Relaxed structures: HfTiN2

Biaxial strain was applied to HfTiN2 in the (100) plane. Positive strain is tensile. Indices refer to the conventional cell of the ordered crystal (C2/m). On the cubic axes of the simpler crystal in which Ti and Hf aren't told apart, (100) is of the type {111}. The atoms and the rest of the lattice relaxed, so that the only stress is the imposed one.

HfTiN2 (C2/m), +1.5% biaxial strain in the (100) plane, relaxed in PBEsol (VASP):
{"group": "C2/m", "cell": {"a": 10.114, "b": 3.135, "c": 5.446, "beta": 100.16}, "sites": [["Hf", "4i", 0.123, 0.5, 0.8666], ["N", "2a", 0, 0, 0], ["N", "2d", 0, 0.5, 0.5], ["N", "4i", 0.2474, 0.5, 0.254], ["Ti", "4i", 0.1321, 0, 0.384]]}

HfTiN2 (C2/m), +3% biaxial strain in the (100) plane, relaxed in PBEsol (VASP):
{"group": "C2/m", "cell": {"a": 10.013, "b": 3.182, "c": 5.526, "beta": 100.38}, "sites": [["Hf", "4i", 0.1223, 0.5, 0.8652], ["N", "2a", 0, 0, 0], ["N", "2d", 0, 0.5, 0.5], ["N", "4i", 0.2477, 0.5, 0.2531], ["Ti", "4i", 0.1329, 0, 0.3852]]}

HfTiN2 (C2/m), +4.5% biaxial strain in the (100) plane, relaxed in PBEsol (VASP):
{"group": "C2/m", "cell": {"a": 9.917, "b": 3.228, "c": 5.607, "beta": 100.58}, "sites": [["Hf", "4i", 0.1216, 0.5, 0.8639], ["N", "2a", 0, 0, 0], ["N", "2d", 0, 0.5, 0.5], ["N", "4i", 0.2481, 0.5, 0.2525], ["Ti", "4i", 0.1332, 0, 0.3865]]}

HfTiN2 (C2/m), +4.5% biaxial strain in the (100) plane, other dimensions held, relaxed in PBEsol (VASP):
{"group": "C2/m", "cell": {"a": 10.235, "b": 3.228, "c": 5.606, "beta": 100.36}, "sites": [["Hf", "4i", 0.1214, 0.5, 0.8638], ["N", "2a", 0, 0, 0], ["N", "2d", 0, 0.5, 0.5], ["N", "4i", 0.2489, 0.5, 0.2512], ["Ti", "4i", 0.1356, 0, 0.3857]]}
